Relaxed structures: TiSiC2

One point defect at a time was put into TiSiC2: Si vacancy (site 3 of 4); Ti-on-Si antisite (site 4 of 4). The perfect cell has 48 atoms. Its lattice was held, and the atoms relaxed.

TiSiC2 (P3m1), relaxed in PBEsol (VASP):
{"group": "P3m1", "cell": {"a": 3.205, "c": 20.825}, "sites": [["C", "1a", 0, 0, 0.3653], ["C", "1a", 0, 0, 0.88], ["C", "1b", "1/3", "2/3", 0.2468], ["C", "1b", "1/3", "2/3", 0.4991], ["C", "1b", "1/3", "2/3", 0.7472], ["C", "1b", "1/3", "2/3", 0.9959], ["C", "1c", "2/3", "1/3", 0.1292], ["C", "1c", "2/3", "1/3", 0.6316], ["Si", "1a", 0, 0, 0.9699], ["Si", "1b", "1/3", "2/3", 0.3397], ["Si", "1c", "2/3", "1/3", 0.219], ["Si", "1c", "2/3", "1/3", 0.7213], ["Ti", "1a", 0, 0, 0.4654], ["Ti", "1b", "1/3", "2/3", 0.0963], ["Ti", "1b", "1/3", "2/3", 0.5977], ["Ti", "1b", "1/3", "2/3", 0.8475]]}

A neutral Si vacancy (site 3 of 4) in TiSiC2 (P3m1), 48-atom cell, spin-polarized, relaxed in PBEsol (VASP):
{"group": "P31m", "cell": {"a": 5.551, "c": 20.825}, "sites": [["C", "1a", 0, 0, 0.3667], ["C", "1a", 0, 0, 0.8755], ["C", "2b", "1/3", "2/3", 0.3666], ["C", "2b", "1/3", "2/3", 0.8756], ["C", "3c", 0, 0.3332, 0.2495], ["C", "3c", 0, 0.3334, 0.4989], ["C", "3c", 0, 0.3336, 0.7435], ["C", "3c", 0, 0.4267, 0.0026], ["C", "3c", 0, 0.6655, 0.1327], ["C", "3c", 0, 0.6667, 0.6297], ["Si", "2b", "1/3", "2/3", 0.9629], ["Si", "3c", 0, 0.3333, 0.3417], ["Si", "3c", 0, 0.6668, 0.2219], ["Si", "3c", 0, 0.6673, 0.7192], ["Ti", "1a", 0, 0, 0.466], ["Ti", "2b", "1/3", "2/3", 0.466], ["Ti", "3c", 0, 0.327, 0.8443], ["Ti", "3c", 0, 0.3334, 0.5968], ["Ti", "3c", 0, 0.3369, 0.0979]]}

A neutral Ti-on-Si antisite (site 4 of 4) in TiSiC2 (P3m1), 48-atom cell, relaxed in PBEsol (VASP):
{"group": "P31m", "cell": {"a": 5.551, "c": 20.825}, "sites": [["C", "1a", 0, 0, 0.1291], ["C", "1a", 0, 0, 0.6276], ["C", "2b", "1/3", "2/3", 0.1292], ["C", "2b", "1/3", "2/3", 0.6318], ["C", "3c", 0, 0.3324, 0.8804], ["C", "3c", 0, 0.3333, 0.365], ["C", "3c", 0, 0.6478, 0.7482], ["C", "3c", 0, 0.666, 0.4988], ["C", "3c", 0, 0.6664, 0.9961], ["C", "3c", 0, 0.6667, 0.2467], ["Si", "1a", 0, 0, 0.2189], ["Si", "2b", "1/3", "2/3", 0.219], ["Si", "2b", "1/3", "2/3", 0.7215], ["Si", "3c", 0, 0.3329, 0.9702], ["Si", "3c", 0, 0.6667, 0.3395], ["Ti", "1a", 0, 0, 0.7223], ["Ti", "3c", 0, 0.3328, 0.4651], ["Ti", "3c", 0, 0.664, 0.5975], ["Ti", "3c", 0, 0.6655, 0.8478], ["Ti", "3c", 0, 0.6666, 0.0964]]}
